Relaxed structures: Ti3NbCo2

In Ti3NbCo2, every Co atom was replaced by Ni, Cu or Ru. Each began in the structure of Ti3NbCo2, and the atoms and the lattice relaxed within its symmetry.

Ti3NbCo2 (P4/mmm), relaxed in LDA (VASP):
{"group": "P4/mmm", "cell": {"a": 2.959, "c": 9.339}, "sites": [["Co", "2h", 0.5, 0.5, 0.1493], ["Nb", "1d", 0.5, 0.5, 0.5], ["Ti", "1a", 0, 0, 0], ["Ti", "2g", 0, 0, 0.3029]]}

Ti3NbCo2 (P4/mmm), relaxed in r2SCAN-L (VASP):
{"group": "P4/mmm", "cell": {"a": 3.006, "c": 9.613}, "sites": [["Co", "2h", 0.5, 0.5, 0.148], ["Nb", "1d", 0.5, 0.5, 0.5], ["Ti", "1a", 0, 0, 0], ["Ti", "2g", 0, 0, 0.3022]]}

Ti3NbCo2 (P4/mmm), relaxed in HSE06 (our DFT code):
{"group": "P4/mmm", "cell": {"a": 2.991, "c": 9.581}, "sites": [["Co", "2h", 0.5, 0.5, 0.1454], ["Nb", "1d", 0.5, 0.5, 0.5], ["Ti", "1a", 0, 0, 0], ["Ti", "2g", 0, 0, 0.3047]]}

Ti3NbNi2 (P4/mmm), unstable to distortion according to a learned potential, relaxed in LDA (VASP):
{"group": "P4/mmm", "cell": {"a": 3.063, "c": 8.856}, "sites": [["Nb", "1d", 0.5, 0.5, 0.5], ["Ni", "2h", 0.5, 0.5, 0.1507], ["Ti", "1a", 0, 0, 0], ["Ti", "2g", 0, 0, 0.3184]]}

Ti3NbCu2 (P4/mmm), relaxed in PBEsol (our DFT code):
{"group": "P4/mmm", "cell": {"a": 3.153, "c": 9.008}, "sites": [["Cu", "2h", 0.5, 0.5, 0.1564], ["Nb", "1d", 0.5, 0.5, 0.5], ["Ti", "1a", 0, 0, 0], ["Ti", "2g", 0, 0, 0.3254]]}

Ti3NbCu2 (P4/mmm), relaxed in LDA (VASP):
{"group": "P4/mmm", "cell": {"a": 3.145, "c": 8.746}, "sites": [["Cu", "2h", 0.5, 0.5, 0.1548], ["Nb", "1d", 0.5, 0.5, 0.5], ["Ti", "1a", 0, 0, 0], ["Ti", "2g", 0, 0, 0.3255]]}

Ti3NbRu2 (P4/mmm), relaxed in LDA (VASP):
{"group": "P4/mmm", "cell": {"a": 3.032, "c": 9.558}, "sites": [["Nb", "1d", 0.5, 0.5, 0.5], ["Ru", "2h", 0.5, 0.5, 0.1588], ["Ti", "1a", 0, 0, 0], ["Ti", "2g", 0, 0, 0.3151]]}

Ti3NbRu2 (P4/mmm), relaxed in r2SCAN (our DFT code):
{"group": "P4/mmm", "cell": {"a": 3.072, "c": 9.799}, "sites": [["Nb", "1d", 0.5, 0.5, 0.5], ["Ru", "2h", 0.5, 0.5, 0.1571], ["Ti", "1a", 0, 0, 0], ["Ti", "2g", 0, 0, 0.3112]]}

Ti3NbRu2 (P4/mmm), relaxed in r2SCAN-L (VASP):
{"group": "P4/mmm", "cell": {"a": 3.083, "c": 9.809}, "sites": [["Nb", "1d", 0.5, 0.5, 0.5], ["Ru", "2h", 0.5, 0.5, 0.1575], ["Ti", "1a", 0, 0, 0], ["Ti", "2g", 0, 0, 0.3123]]}

Ti3NbRu2 (P4/mmm), relaxed in HSE06 (our DFT code):
{"group": "P4/mmm", "cell": {"a": 3.054, "c": 9.857}, "sites": [["Nb", "1d", 0.5, 0.5, 0.5], ["Ru", "2h", 0.5, 0.5, 0.1558], ["Ti", "1a", 0, 0, 0], ["Ti", "2g", 0, 0, 0.308]]}

Ti3NbRu2 (P4/mmm), held on the lattice of Ti3NbCo2, relaxed in PBEsol (our DFT code):
{"group": "P4/mmm", "cell": {"a": 2.988, "c": 9.444}, "sites": [["Nb", "1d", 0.5, 0.5, 0.5], ["Ru", "2h", 0.5, 0.5, 0.1595], ["Ti", "1a", 0, 0, 0], ["Ti", "2g", 0, 0, 0.3168]]}

Ti3NbRu2 (P4/mmm), held on the lattice of Ti3NbCo2, relaxed in LDA (VASP):
{"group": "P4/mmm", "cell": {"a": 2.96, "c": 9.334}, "sites": [["Nb", "1d", 0.5, 0.5, 0.5], ["Ru", "2h", 0.5, 0.5, 0.1602], ["Ti", "1a", 0, 0, 0], ["Ti", "2g", 0, 0, 0.3186]]}

Ti3NbRu2 (P4/mmm), held on the lattice of Ti3NbCo2, relaxed in r2SCAN (our DFT code):
{"group": "P4/mmm", "cell": {"a": 3.003, "c": 9.576}, "sites": [["Nb", "1d", 0.5, 0.5, 0.5], ["Ru", "2h", 0.5, 0.5, 0.1585], ["Ti", "1a", 0, 0, 0], ["Ti", "2g", 0, 0, 0.3145]]}

Ti3NbRu2 (P4/mmm), held on the lattice of Ti3NbCo2, relaxed in HSE06 (our DFT code):
{"group": "P4/mmm", "cell": {"a": 2.991, "c": 9.582}, "sites": [["Nb", "1d", 0.5, 0.5, 0.5], ["Ru", "2h", 0.5, 0.5, 0.1575], ["Ti", "1a", 0, 0, 0], ["Ti", "2g", 0, 0, 0.3122]]}
